Co21B6Sn2 (Fm-3m)

The starting structure is Materials Project mp-542739.

Method
VASP relaxed the atoms and the lattice in PBE, with PBE PAW potentials (B, Co, Sn_d), a 520 eV cutoff, Gaussian smearing of 0.1 eV and 4×4×4 k-points along the computed cell's own vectors. The spins are collinear and spin–orbit coupling is left out, so no moment has an orbital part. An atom's moment is the part within a sphere round it, so the atoms' moments needn't add up to the cell's. In a test, such moments on V to Ni lay typically 0.2 to 0.4 μB from measured ordered moments.

Computing times, on virtual CPUs of a shared Intel Xeon server
Method | k-points | Work | Runs | Total CPU time
PBE (VASP) | 4×4×4 | 1 cell of 29 atoms, relaxed | 2 | 40 min
A total includes any relaxation, mostly from another method's geometry, and further runs for band edges, spin states, other properties or references, whose cells and meshes can differ.

The PBE formation energy is against the pure elements, each relaxed by the same method, and has no fitted corrections. In a test on known compounds, such values lay typically 0.05 eV per atom from measured enthalpies, and over 0.18 in one case of ten. It doesn't show whether the crystal is stable against other compounds.

Structure
The crystal is cubic, Fm-3m (No. 225), with a = 10.558 Å. These and the sites are of the conventional cell, and the computed one has 29 atoms.

Element | Site | Position | Spin moment in PBE (μB)
B | 24e | 0, 0, 0.2757 | −0.06
Co | 4a | 0, 0, 0 | 1.75
Co | 32f | 0.1146, 0.1146, 0.3854 | 0.53
Co | 48h | 0, 0.1675, 0.1675 | 1.22
Sn | 8c | 1/4, 1/4, 1/4 | −0.07

Results
Net spin moment of the 29-atom cell: PBE gives 19.76 μB
Formation energy: PBE gives −0.176 eV/atom
Volume: PBE gives 10.15 Å³ per atom

In PBE the state given has parallel spins, and no gap or one of under 0.1 eV. Its spins started with sizes of 2.5 μB on Co. The crystal was relaxed from a start with parallel spins. No other order was tried, so the true one is left open. The relaxation kept the symmetry of the atoms and their starting spins. Any distortions of under 0.02 Å were then averaged out.